Relaxed structures: BaAgSn6

In BaAgSn6, a fraction x of the Ba atoms was replaced by Sr. Every composition used one cell of 16 atoms with 2 of these sites, and the atoms and the lattice relaxed.

BaAgSn6 (P4/mmm), relaxed in r2SCAN (VASP):
{"group": "P4/mmm", "cell": {"a": 4.885, "c": 10.222}, "sites": [["Ag", "1b", 0, 0, 0.5], ["Ba", "1a", 0, 0, 0], ["Sn", "2h", 0.5, 0.5, 0.1519], ["Sn", "4i", 0, 0.5, 0.3336]]}

BaAgSn6 (P4/mmm), relaxed in PBEsol (VASP):
{"group": "P4/mmm", "cell": {"a": 4.825, "c": 10.123}, "sites": [["Ag", "1b", 0, 0, 0.5], ["Ba", "1a", 0, 0, 0], ["Sn", "2h", 0.5, 0.5, 0.1496], ["Sn", "4i", 0, 0.5, 0.3342]]}

BaSrAg2Sn12 (I4/mmm), relaxed in PBEsol (VASP):
{"group": "I4/mmm", "cell": {"a": 6.778, "c": 20.345}, "sites": [["Ag", "4e", 0, 0, 0.2502], ["Ba", "2b", 0, 0, 0.5], ["Sn", "8g", 0, 0.5, 0.0741], ["Sn", "16m", 0.2497, 0.2497, 0.1671], ["Sr", "2a", 0, 0, 0]]}

SrAgSn6 (P4/mmm), relaxed in r2SCAN (VASP):
{"group": "P4/mmm", "cell": {"a": 4.815, "c": 10.294}, "sites": [["Ag", "1b", 0, 0, 0.5], ["Sn", "2h", 0.5, 0.5, 0.1478], ["Sn", "4i", 0, 0.5, 0.3331], ["Sr", "1a", 0, 0, 0]]}

SrAgSn6 (P4/mmm), relaxed in PBEsol (VASP):
{"group": "P4/mmm", "cell": {"a": 4.742, "c": 10.287}, "sites": [["Ag", "1b", 0, 0, 0.5], ["Sn", "2h", 0.5, 0.5, 0.1459], ["Sn", "4i", 0, 0.5, 0.3346], ["Sr", "1a", 0, 0, 0]]}
